Crystal record: Cs2AuBr7 (I4/mmm)

The starting structure is a calculated one from the Alexandria database (agm004469897).

How was it computed?
Our DFT code relaxed the cell in HSE06, with our DFT code's soft PAW datasets, plane waves to 420 eV, Gaussian smearing of 0.02 eV. That geometry also served for r2SCAN+D3(BJ)+SOC (our DFT code). A copy was also relaxed with r2SCAN (our DFT code).

Computing times, on virtual CPUs of a shared Intel Xeon server
Method | k-points | One run
HSE06 (our DFT code) | 4×4×4 | 60 s on 4 CPUs
HSE06 (VASP) | 2×2×2 | not given
r2SCAN (our DFT code) | 4×4×4 | 64 s on 1 CPU
r2SCAN+D3(BJ)+SOC (our DFT code) | 4×4×4 | 85 s on 2 CPUs
sX-LDA (VASP) | 2×2×2 | not given
One run is the wall time to compute the 10-atom cell from scratch, at fixed geometry with those k-points, plus any analysis of its bands, orbitals and charges, which differs between methods. Semilocal runs correct the energies, forces and stresses of HSE06 (VASP) for a coarse k-mesh, and a single run's time leaves them out.

The formation energy's elemental references include the Br2 molecule.

What does the calculation predict?
Property | Method and value
Band gap (eV) | HSE06 gives 2.28, r2SCAN gives 1.45, r2SCAN+D3(BJ)+SOC gives 1.48
Formation energy (eV/atom) | HSE06 gives −0.976, r2SCAN gives −1.121
Volume per atom (Å³) | HSE06 gives 39.64, r2SCAN gives 37.69
Harmonic-mean electron mass (m_e) | r2SCAN gives 0.401, r2SCAN+D3(BJ)+SOC gives 0.515

In HSE06 the gap is direct. The machine-learned potential PET-OMAD-S+D3(BJ) disagrees on the volume per atom, giving 33.21 Å³.

What is known of its stability?
At 0 K, PBEsol in our DFT code finds no imaginary vibration at the zone centre.

Where are the atoms?
The crystal is tetragonal (I4/mmm). Its primitive cell in POSCAR format:
Cs2AuBr7
1.0
-4.1079 4.1079 5.873
4.1079 -4.1079 5.873
4.1079 4.1079 -5.873
Br Cs Au
7 2 1
Direct
0.5 0.5 0
0.2844 0.2844 0
0.7156 0.7156 0
0.2104 0.2104 0.4207
0.7896 0.7896 0.5793
0.2104 0.7896 0
0.7896 0.2104 0
0.75 0.25 0.5
0.25 0.75 0.5
0 0 0

Au has 4 Br at 2.44 Å.